Relaxed structures: AuAgSb

In AuAgSb, one Ag atom in 8 was replaced by Ni or Zn. All runs used one cell of 24 atoms, in which the atoms and the lattice relaxed.

AuAgSb (P4/nmm), relaxed in PBEsol (VASP):
{"group": "P4/nmm", "origin": 2, "cell": {"a": 4.365, "c": 6.498}, "sites": [["Ag", "2c", 0.25, 0.25, 0.2833], ["Au", "2a", 0.25, 0.75, 0], ["Sb", "2c", 0.25, 0.25, 0.7076]]}

Ni substituting for Ag in AuAgSb (P4/nmm), 1 in 8, relaxed in PBEsol (VASP):
{"group": "I4mm", "cell": {"a": 8.493, "c": 13.44}, "sites": [["Ag", "2a", 0, 0, 0.6567], ["Ag", "4b", 0, 0.5, 0.1459], ["Ag", "8c", 0.2311, 0.2311, 0.3614], ["Au", "8d", 0, 0.2422, 0.5155], ["Au", "8d", 0, 0.2561, 0.9898], ["Ni", "2a", 0, 0, 0.1154], ["Sb", "2a", 0, 0, 0.3062], ["Sb", "2a", 0, 0, 0.8563], ["Sb", "4b", 0, 0.5, 0.352], ["Sb", "8c", 0.2255, 0.2255, 0.1507]]}

Zn substituting for Ag in AuAgSb (P4/nmm), 1 in 8, relaxed in PBEsol (VASP):
24
Lattice="0 8.7729 -0.004 -8.7686 0 0 4.3843 4.3835 6.4284" pbc="T T T"
Au -2.206 6.67 0.077
Au -4.452 8.767 0.088
Au 0.04 8.767 0.088
Au -6.591 2.104 0.195
Zn -6.591 8.674 1.74
Ag -6.591 4.443 1.838
Ag -2.206 4.375 1.757
Ag -2.206 8.914 1.837
Sb -4.333 2.256 1.9
Sb -0.079 2.256 1.9
Sb -4.374 6.537 1.901
Sb -0.039 6.537 1.901
Sb -2.206 4.368 4.521
Sb 2.178 8.815 4.471
Sb 2.178 4.397 4.579
Ag -4.298 6.546 4.644
Ag -0.114 6.546 4.644
Sb -2.206 8.724 4.566
Ag -4.472 10.97 4.629
Ag 0.059 10.97 4.629
Au 2.178 6.606 6.316
Au -4.368 8.772 6.405
Au -0.044 8.772 6.405
Au -2.206 10.983 6.408
